Computed properties of Hf2TiBi (Cmcm)

The starting structure is a calculated one from the Alexandria database (agm005705907).

PBEsol: plane-wave DFT (GPAW), gave the structure
PET-MAD-S 1.6: machine-learned potential, relaxed for itself
r2SCAN: meta-GGA DFT (VASP), relaxed for itself
SOGGA11: plane-wave DFT (VASP), relaxed for itself

Computing times, on virtual CPUs of a shared Intel Xeon server
Method | k-points | One run
PBEsol (GPAW) | 9×9×9 | 5.8 min on 8 CPUs
SOGGA11 (VASP) | 9×9×9 | not given
r2SCAN (VASP) | 9×9×9 | not given
PET-MAD-S 1.6 | n/a | under 1 s on 1 CPU
One run is the wall time to compute the 8-atom cell from scratch, at fixed geometry with those k-points, plus any analysis of its bands, orbitals and charges, which differs between methods.

SOGGA11 is a GGA of the Minnesota family, which keeps the gradient expansion to second order and was otherwise fitted to molecules. The density of states is a broadened average over interpolated bands, and can be 20% or more from the value at the Fermi level itself.

{"space_group": "Cmcm (No. 63)", "abc_angstrom": [4.208, 19.565, 4.232], "angles": [90, 90, 90], "sites": [["Ti", "4c", 0, 0.3205, 0.25], ["Hf", "4c", 0, 0.0574, 0.75], ["Hf", "4c", 0, 0.5586, 0.25], ["Bi", "4c", 0, 0.1757, 0.25]]}

At 0 K, PET-MAD-S 1.6 finds no imaginary vibration in a supercell of 32 atoms.

Property | Method and value
Formation energy (eV/atom) | PBEsol gives −0.118, PET-MAD-S 1.6 gives −0.112, r2SCAN gives −0.113, SOGGA11 gives −0.218
Volume per atom (Å³) | PBEsol gives 21.77, PET-MAD-S 1.6 gives 22.41, r2SCAN gives 22.34, SOGGA11 gives 23.27
Bulk modulus (GPa) | PET-MAD-S 1.6 gives 83
Density of states at E_F (states/eV per atom) | PBEsol gives 1.08, r2SCAN gives 0.94, SOGGA11 gives 1.13

It has no band gap in PBEsol, and the states at the Fermi level are mainly Ti d and Hf d.